Crystal record: Ti5In2 (C2/m)

The starting structure is a calculated one from the Alexandria database (agm005532027).

The geometry is from r2SCAN (VASP, 450 eV cutoff) under symmetry constraints. Values from PBEsol (GPAW) follow a separate relaxation.

Computing times, on virtual CPUs of a shared AMD EPYC server
Method | k-points | One run
r2SCAN (VASP) | 10×10×6 | not given
r2SCAN (GPAW) | 10×10×6 | 11 min on 8 CPUs
PBEsol (GPAW) | 10×10×6 | 3.1 min on 8 CPUs
rMS-RPBEl (VASP) | 10×10×6 | not given
One run is the wall time to compute the 7-atom cell from scratch, at fixed geometry with those k-points, plus any analysis of its bands, orbitals and charges, which differs between methods.

The density of states is a broadened average over interpolated bands, and can be 20% or more from the value at the Fermi level itself. The k-mesh alone can make changes of about 3% in the density of states, so its trend here is hardly resolved.

Property | r2SCAN | PBEsol
Formation energy (eV/atom) | −0.183 | −0.175
Volume per atom (Å³) | 18.21 | 17.58
Density of states at E_F (states/eV per atom) | 0.89 | 1.05

It has no band gap in r2SCAN, and the states at the Fermi level are mainly Ti d. The machine-learned potential SevenNet-0 has no result, as it relaxes the parent to another structure.

The crystal is monoclinic (C2/m). Its primitive cell in JSON:
{"lattice_angstrom": [[-0.5368, -1.951, -4.8882], [-0.5368, 1.951, -4.8882], [6.6808, 0.0, -0.016]], "species": ["Ti", "Ti", "Ti", "Ti", "Ti", "In", "In"], "fractional": [[0.0, 0.0, 0.0], [0.1496, 0.1496, 0.4232], [0.8504, 0.8504, 0.5768], [0.2819, 0.2819, 0.8595], [0.7181, 0.7181, 0.1405], [0.4287, 0.4287, 0.2828], [0.5713, 0.5713, 0.7172]]}